Relaxed structures: MoGe2

One point defect at a time was put into MoGe2: Ge vacancy (10-fold site); Ge vacancy (8-fold site); Mo vacancy. The perfect cell has 24 atoms. Its lattice was held, and the atoms relaxed.

MoGe2 (Pnma), relaxed in PBE (GPAW):
{"group": "Pnma", "cell": {"a": 6.398, "b": 3.475, "c": 8.635}, "sites": [["Ge", "4c", 0.0608, 0.75, 0.3672], ["Ge", "4c", 0.1363, 0.75, 0.9589], ["Mo", "4c", 0.2491, 0.25, 0.1711]]}

A neutral Ge vacancy (10-fold site) in MoGe2 (Pnma), 24-atom cell, relaxed in PBE (GPAW):
23
Lattice="0 -6.9494 0 6.3977 -3.4747 0 0 3.4747 8.6352" pbc="T T T"
Ge 0.836 -4.348 0.397
Ge 0.836 -0.864 0.397
Ge 2.744 -2.606 1.147
Ge 2.807 -6.081 1.192
Mo 4.749 -7.866 1.464
Mo 4.749 -4.295 1.464
Mo 1.627 -4.374 2.851
Mo 1.627 -0.838 2.851
Ge 5.993 -2.606 3.144
Ge 4.148 -4.388 3.929
Ge 4.148 -0.824 3.929
Ge 2.344 -2.606 4.634
Ge 2.36 -6.081 4.687
Ge 0.428 -4.355 5.444
Ge 0.428 -0.857 5.444
Mo 4.817 -6.081 5.784
Mo 4.788 -2.606 5.818
Mo 1.589 -2.606 7.161
Mo 1.569 0.869 7.162
Ge 3.583 -4.342 7.482
Ge 3.583 -0.87 7.482
Ge 5.51 -6.081 8.271
Ge 5.501 -2.606 8.319

A neutral Ge vacancy (8-fold site) in MoGe2 (Pnma), 24-atom cell, relaxed in PBE (GPAW):
23
Lattice="0 -6.9494 0 6.3977 -3.4747 0 0 3.4747 8.6352" pbc="T T T"
Ge 0.857 -4.343 0.341
Ge 0.888 -0.869 0.37
Ge 2.79 -6.044 1.193
Ge 2.79 -2.642 1.193
Mo 4.799 -7.818 1.483
Mo 4.818 -4.343 1.524
Mo 1.485 -4.343 2.832
Mo 1.602 -0.869 2.843
Ge 5.931 -6.043 3.249
Ge 5.931 -2.643 3.249
Ge 4.004 -0.869 3.947
Ge 2.452 -5.902 4.617
Ge 2.452 -2.785 4.617
Ge 0.458 -0.869 5.409
Ge 0.392 -4.343 5.459
Mo 4.787 -6.09 5.793
Mo 4.787 -2.597 5.793
Mo 1.599 -2.614 7.141
Mo 1.599 0.876 7.141
Ge 3.632 -4.343 7.45
Ge 3.602 -0.869 7.467
Ge 5.523 -6.1 8.275
Ge 5.523 -2.587 8.275

A neutral Mo vacancy in MoGe2 (Pnma), 24-atom cell, relaxed in PBE (GPAW):
23
Lattice="0 -6.9494 0 6.3977 -3.4747 0 0 3.4747 8.6352" pbc="T T T"
Ge 0.906 -4.272 0.306
Ge 0.906 -0.94 0.306
Ge 2.797 -6.081 1.112
Mo 4.81 -7.802 1.441
Mo 4.81 -4.359 1.441
Ge 2.904 -2.606 1.406
Mo 1.584 -4.362 2.82
Mo 1.584 -0.85 2.82
Ge 6.02 -6.081 3.176
Ge 5.975 -2.606 3.189
Ge 4.044 -4.386 3.936
Ge 4.044 -0.826 3.936
Ge 2.301 -2.606 4.676
Ge 2.292 -6.081 4.79
Ge 0.385 -4.394 5.526
Ge 0.385 -0.818 5.526
Mo 4.741 -2.606 5.736
Mo 4.797 -6.081 5.781
Mo 1.609 -2.606 7.17
Ge 3.592 -4.351 7.446
Ge 3.592 -0.861 7.446
Ge 5.544 -2.606 8.206
Ge 5.555 -6.081 8.269
